Relaxed structures: TaMoGe2Si2

In TaMoGe2Si2, every Mo atom was replaced by Ti, V or Nb. Each began in the structure of TaMoGe2Si2, and the atoms and the lattice relaxed within its symmetry.

TaMoGe2Si2 (Amm2), relaxed in LDA (VASP):
{"group": "Amm2", "cell": {"a": 4.624, "b": 4.631, "c": 8.109}, "sites": [["Ge", "2a", 0, 0, 0.664], ["Ge", "2b", 0.5, 0, 0.8357], ["Mo", "2a", 0, 0, 0.0032], ["Si", "2a", 0, 0, 0.3353], ["Si", "2b", 0.5, 0, 0.1644], ["Ta", "2b", 0.5, 0, 0.4973]]}

TaMoGe2Si2 (Amm2), relaxed in r2SCAN+SOC (our DFT code):
{"group": "Amm2", "cell": {"a": 4.661, "b": 4.669, "c": 8.134}, "sites": [["Ge", "2a", 0, 0, 0.664], ["Ge", "2b", 0.5, 0, 0.8356], ["Mo", "2a", 0, 0, 0.0033], ["Si", "2a", 0, 0, 0.3353], ["Si", "2b", 0.5, 0, 0.1645], ["Ta", "2b", 0.5, 0, 0.4974]]}

TaMoGe2Si2 (Amm2), relaxed in mBEEF (VASP):
{"group": "Amm2", "cell": {"a": 4.626, "b": 4.638, "c": 8.091}, "sites": [["Ge", "2a", 0, 0, 0.661], ["Ge", "2b", 0.5, 0, 0.8387], ["Mo", "2a", 0, 0, 0.0031], ["Si", "2a", 0, 0, 0.3346], ["Si", "2b", 0.5, 0, 0.1653], ["Ta", "2b", 0.5, 0, 0.4974]]}

TaTiGe2Si2 (Amm2), relaxed in PBEsol (our DFT code):
{"group": "Amm2", "cell": {"a": 4.647, "b": 4.648, "c": 8.329}, "sites": [["Ge", "2a", 0, 0, 0.6664], ["Ge", "2b", 0.5, 0, 0.8359], ["Si", "2a", 0, 0, 0.3314], ["Si", "2b", 0.5, 0, 0.1665], ["Ta", "2b", 0.5, 0, 0.4976], ["Ti", "2a", 0, 0, 0.0023]]}

TaTiGe2Si2 (Amm2), relaxed in LDA (VASP):
{"group": "Amm2", "cell": {"a": 4.628, "b": 4.632, "c": 8.296}, "sites": [["Ge", "2a", 0, 0, 0.6658], ["Ge", "2b", 0.5, 0, 0.8367], ["Si", "2a", 0, 0, 0.3317], ["Si", "2b", 0.5, 0, 0.1659], ["Ta", "2b", 0.5, 0, 0.4976], ["Ti", "2a", 0, 0, 0.0023]]}

TaTiGe2Si2 (Amm2), relaxed in r2SCAN+SOC (our DFT code):
{"group": "Amm2", "cell": {"a": 4.672, "b": 4.675, "c": 8.338}, "sites": [["Ge", "2a", 0, 0, 0.6668], ["Ge", "2b", 0.5, 0, 0.8359], ["Si", "2a", 0, 0, 0.3307], ["Si", "2b", 0.5, 0, 0.1667], ["Ta", "2b", 0.5, 0, 0.4976], ["Ti", "2a", 0, 0, 0.0023]]}

TaTiGe2Si2 (Amm2), relaxed in mBEEF (VASP):
{"group": "Amm2", "cell": {"a": 4.642, "b": 4.648, "c": 8.305}, "sites": [["Ge", "2a", 0, 0, 0.6636], ["Ge", "2b", 0.5, 0, 0.8373], ["Si", "2a", 0, 0, 0.3324], ["Si", "2b", 0.5, 0, 0.1663], ["Ta", "2b", 0.5, 0, 0.4972], ["Ti", "2a", 0, 0, 0.0031]]}

TaVGe2Si2 (Amm2), relaxed in PBEsol (our DFT code):
{"group": "Amm2", "cell": {"a": 4.598, "b": 4.604, "c": 8.138}, "sites": [["Ge", "2a", 0, 0, 0.6649], ["Ge", "2b", 0.5, 0, 0.8374], ["Si", "2a", 0, 0, 0.3329], ["Si", "2b", 0.5, 0, 0.1643], ["Ta", "2b", 0.5, 0, 0.4978], ["V", "2a", 0, 0, 0.0028]]}

TaVGe2Si2 (Amm2), relaxed in LDA (VASP):
{"group": "Amm2", "cell": {"a": 4.582, "b": 4.589, "c": 8.111}, "sites": [["Ge", "2a", 0, 0, 0.6644], ["Ge", "2b", 0.5, 0, 0.8379], ["Si", "2a", 0, 0, 0.333], ["Si", "2b", 0.5, 0, 0.164], ["Ta", "2b", 0.5, 0, 0.4978], ["V", "2a", 0, 0, 0.0029]]}

TaVGe2Si2 (Amm2), relaxed in r2SCAN+SOC (our DFT code):
{"group": "Amm2", "cell": {"a": 4.62, "b": 4.628, "c": 8.137}, "sites": [["Ge", "2a", 0, 0, 0.6648], ["Ge", "2b", 0.5, 0, 0.8375], ["Si", "2a", 0, 0, 0.3327], ["Si", "2b", 0.5, 0, 0.1643], ["Ta", "2b", 0.5, 0, 0.4978], ["V", "2a", 0, 0, 0.0029]]}

TaVGe2Si2 (Amm2), relaxed in mBEEF (VASP):
{"group": "Amm2", "cell": {"a": 4.58, "b": 4.605, "c": 8.106}, "sites": [["Ge", "2a", 0, 0, 0.6613], ["Ge", "2b", 0.5, 0, 0.8392], ["Si", "2a", 0, 0, 0.3328], ["Si", "2b", 0.5, 0, 0.1647], ["Ta", "2b", 0.5, 0, 0.4976], ["V", "2a", 0, 0, 0.0045]]}

TaNbGe2Si2 (Amm2), relaxed in PBEsol (our DFT code):
{"group": "Amm2", "cell": {"a": 4.683, "b": 4.682, "c": 8.307}, "sites": [["Ge", "2a", 0, 0, 0.3342], ["Ge", "2b", 0.5, 0, 0.1657], ["Nb", "2a", 0, 0, 0.9978], ["Si", "2a", 0, 0, 0.6661], ["Si", "2b", 0.5, 0, 0.8339], ["Ta", "2b", 0.5, 0, 0.5024]]}

TaNbGe2Si2 (Amm2), relaxed in LDA (VASP):
{"group": "Amm2", "cell": {"a": 4.672, "b": 4.672, "c": 8.286}, "sites": [["Ge", "2a", 0, 0, 0.6653], ["Ge", "2b", 0.5, 0, 0.8345], ["Nb", "2a", 0, 0, 0.0022], ["Si", "2a", 0, 0, 0.3344], ["Si", "2b", 0.5, 0, 0.1661], ["Ta", "2b", 0.5, 0, 0.4975]]}

TaNbGe2Si2 (Amm2), relaxed in r2SCAN+SOC (our DFT code):
{"group": "Amm2", "cell": {"a": 4.709, "b": 4.71, "c": 8.317}, "sites": [["Ge", "2a", 0, 0, 0.6656], ["Ge", "2b", 0.5, 0, 0.8344], ["Nb", "2a", 0, 0, 0.0022], ["Si", "2a", 0, 0, 0.334], ["Si", "2b", 0.5, 0, 0.1662], ["Ta", "2b", 0.5, 0, 0.4976]]}

TaNbGe2Si2 (Amm2), relaxed in mBEEF (VASP):
{"group": "Amm2", "cell": {"a": 4.677, "b": 4.673, "c": 8.275}, "sites": [["Ge", "2a", 0, 0, 0.3366], ["Ge", "2b", 0.5, 0, 0.1635], ["Nb", "2a", 0, 0, 0.9977], ["Si", "2a", 0, 0, 0.6654], ["Si", "2b", 0.5, 0, 0.8342], ["Ta", "2b", 0.5, 0, 0.5026]]}
